Relaxed structures: FeCoPdNi

Superlattices of FeCoPdNi and FeMnPdNi were built with (001) interfaces. Each has n planes of Co and then n of Mn, and n was varied. Indices refer to the conventional cell of the ordered crystal (Pmmm). On the tetragonal axes of the simpler crystal in which Fe and Co aren't told apart, (001) is of the type {001}. Each stands free: its atoms and lattice relaxed, so the two kinds of layer share one in-plane lattice. The two pure crystals are given unstrained, in the same structure.

Fe2MnCoPd2Ni2 (Pmmm), 2 + 2 superlattice, spin-polarized, relaxed in PBEsol (VASP):
{"group": "Pmmm", "cell": {"a": 3.595, "b": 3.627, "c": 14.714}, "sites": [["Co", "2t", 0.5, 0.5, 0.3753], ["Fe", "2q", 0, 0, 0.1265], ["Fe", "2q", 0, 0, 0.376], ["Mn", "2t", 0.5, 0.5, 0.1248], ["Ni", "1b", 0.5, 0, 0], ["Ni", "1d", 0.5, 0, 0.5], ["Ni", "2s", 0.5, 0, 0.2538], ["Pd", "1e", 0, 0.5, 0], ["Pd", "1g", 0, 0.5, 0.5], ["Pd", "2r", 0, 0.5, 0.2521]]}

FeMnPdNi (Pmmm), spin-polarized, relaxed in PBEsol (VASP):
{"group": "Pmmm", "cell": {"a": 3.611, "b": 3.686, "c": 3.727}, "sites": [["Fe", "1a", 0, 0, 0], ["Mn", "1g", 0, 0.5, 0.5], ["Ni", "1f", 0.5, 0.5, 0], ["Pd", "1d", 0.5, 0, 0.5]]}
